Relaxed structures: LaCuO3

In LaCuO3, one Cu atom in 8 was replaced by Zr, Nb or Re. All runs used one cell of 40 atoms, in which the atoms and the lattice relaxed.

Zr substituting for Cu in LaCuO3 (R-3c), 1 in 8, relaxed in r2SCAN:
{"group": "R-3", "cell": {"a": 11.097, "c": 13.331}, "sites": [["Cu", "3b", 0, 0, 0.5], ["Cu", "9d", 0, 0.5, 0.5], ["Cu", "9e", 0, 0.5, 0], ["La", "6c", 0, 0, 0.2559], ["La", "18f", 0.0127, 0.5041, 0.2491], ["O", "18f", 0.0118, 0.7279, 0.7414], ["O", "18f", 0.0123, 0.7852, 0.2464], ["O", "18f", 0.0461, 0.876, 0.9126], ["O", "18f", 0.0685, 0.1671, 0.4178], ["Zr", "3a", 0, 0, 0]]}

Zr substituting for Cu in LaCuO3 (R-3c), 1 in 8, relaxed in PBEsol:
{"group": "R-3", "cell": {"a": 11.04, "c": 13.226}, "sites": [["Cu", "3b", 0, 0, 0.5], ["Cu", "9d", 0, 0.5, 0.5], ["Cu", "9e", 0, 0.5, 0], ["La", "6c", 0, 0, 0.2553], ["La", "18f", 0.0135, 0.5044, 0.2496], ["O", "18f", 0.009, 0.7256, 0.7395], ["O", "18f", 0.0095, 0.7848, 0.2444], ["O", "18f", 0.0446, 0.8745, 0.9127], ["O", "18f", 0.0684, 0.1668, 0.4176], ["Zr", "3a", 0, 0, 0]]}

Zr substituting for Cu in LaCuO3 (R-3c), 1 in 8, relaxed in HSE06 (doubtful: the cells may differ in a second way, such as a distortion that only some of them made, so their differences needn't come from the stated change):
{"group": "R-3", "cell": {"a": 11.186, "c": 13.258}, "sites": [["Cu", "3b", 0, 0, 0.5], ["Cu", "9d", 0, 0.5, 0.5], ["Cu", "9e", 0, 0.5, 0], ["La", "6c", 0, 0, 0.2576], ["La", "18f", 0.0109, 0.5011, 0.2479], ["O", "18f", 0.0234, 0.7965, 0.2501], ["O", "18f", 0.0324, 0.7319, 0.7432], ["O", "18f", 0.0413, 0.8742, 0.9097], ["O", "18f", 0.0686, 0.1735, 0.4181], ["Zr", "3a", 0, 0, 0]]}

Nb substituting for Cu in LaCuO3 (R-3c), 1 in 8, relaxed in r2SCAN:
{"group": "R-3", "cell": {"a": 11.09, "c": 13.32}, "sites": [["Cu", "3b", 0, 0, 0.5], ["Cu", "9d", 0, 0.5, 0.5], ["Cu", "9e", 0, 0.5, 0], ["La", "6c", 0, 0, 0.2534], ["La", "18f", 0.0151, 0.5031, 0.2504], ["Nb", "3a", 0, 0, 0], ["O", "18f", 0.0062, 0.7813, 0.2438], ["O", "18f", 0.0116, 0.7291, 0.7404], ["O", "18f", 0.0356, 0.8759, 0.9157], ["O", "18f", 0.0706, 0.1671, 0.4175]]}

Nb substituting for Cu in LaCuO3 (R-3c), 1 in 8, relaxed in PBEsol:
{"group": "R-3", "cell": {"a": 11.037, "c": 13.206}, "sites": [["Cu", "3b", 0, 0, 0.5], ["Cu", "9d", 0, 0.5, 0.5], ["Cu", "9e", 0, 0.5, 0], ["La", "6c", 0, 0, 0.2537], ["La", "18f", 0.0155, 0.5032, 0.2504], ["Nb", "3a", 0, 0, 0], ["O", "18f", 0.0064, 0.7826, 0.2437], ["O", "18f", 0.0117, 0.728, 0.7396], ["O", "18f", 0.0354, 0.8752, 0.9151], ["O", "18f", 0.0702, 0.1673, 0.4177]]}

Nb substituting for Cu in LaCuO3 (R-3c), 1 in 8, relaxed in HSE06 (doubtful: the cells may differ in a second way, such as a distortion that only some of them made, so their differences needn't come from the stated change):
{"group": "R-3", "cell": {"a": 11.204, "c": 13.233}, "sites": [["Cu", "3b", 0, 0, 0.5], ["Cu", "9d", 0, 0.5, 0.5], ["Cu", "9e", 0, 0.5, 0], ["La", "6c", 0, 0, 0.2528], ["La", "18f", 0.0153, 0.4996, 0.2508], ["Nb", "3a", 0, 0, 0], ["O", "18f", 0.0117, 0.7892, 0.2495], ["O", "18f", 0.024, 0.8717, 0.9131], ["O", "18f", 0.0323, 0.631, 0.4087], ["O", "18f", 0.0731, 0.1782, 0.4169]]}

Re substituting for Cu in LaCuO3 (R-3c), 1 in 8, relaxed in r2SCAN:
{"group": "R-3", "cell": {"a": 11.203, "c": 13.275}, "sites": [["Cu", "3b", 0, 0, 0.5], ["Cu", "9d", 0, 0.5, 0.5], ["Cu", "9e", 0, 0.5, 0], ["La", "6c", 0, 0, 0.252], ["La", "18f", 0.0229, 0.5003, 0.2522], ["O", "18f", 0.0001, 0.2194, 0.7583], ["O", "18f", 0.0112, 0.8707, 0.9182], ["O", "18f", 0.0211, 0.733, 0.7394], ["O", "18f", 0.074, 0.169, 0.4172], ["Re", "3a", 0, 0, 0]]}

Re substituting for Cu in LaCuO3 (R-3c), 1 in 8, relaxed in PBEsol:
{"group": "R-3", "cell": {"a": 11.145, "c": 13.155}, "sites": [["Cu", "3b", 0, 0, 0.5], ["Cu", "9d", 0, 0.5, 0.5], ["Cu", "9e", 0, 0.5, 0], ["La", "6c", 0, 0, 0.252], ["La", "18f", 0.0234, 0.5004, 0.2524], ["O", "18f", 0.0005, 0.7817, 0.2424], ["O", "18f", 0.0104, 0.8694, 0.9171], ["O", "18f", 0.0205, 0.7324, 0.7383], ["O", "18f", 0.0733, 0.1686, 0.4174], ["Re", "3a", 0, 0, 0]]}

Re substituting for Cu in LaCuO3 (R-3c), 1 in 8, relaxed in HSE06 (doubtful: the cells may differ in a second way, such as a distortion that only some of them made, so their differences needn't come from the stated change):
{"group": "R-3", "cell": {"a": 11.285, "c": 13.228}, "sites": [["Cu", "3b", 0, 0, 0.5], ["Cu", "9d", 0, 0.5, 0.5], ["Cu", "9e", 0, 0.5, 0], ["La", "6c", 0, 0, 0.2505], ["La", "18f", 0.0259, 0.5001, 0.2538], ["O", "18f", 0.0007, 0.8681, 0.9177], ["O", "18f", 0.0064, 0.2199, 0.7573], ["O", "18f", 0.0317, 0.7334, 0.7393], ["O", "18f", 0.0753, 0.1725, 0.4163], ["Re", "3a", 0, 0, 0]]}
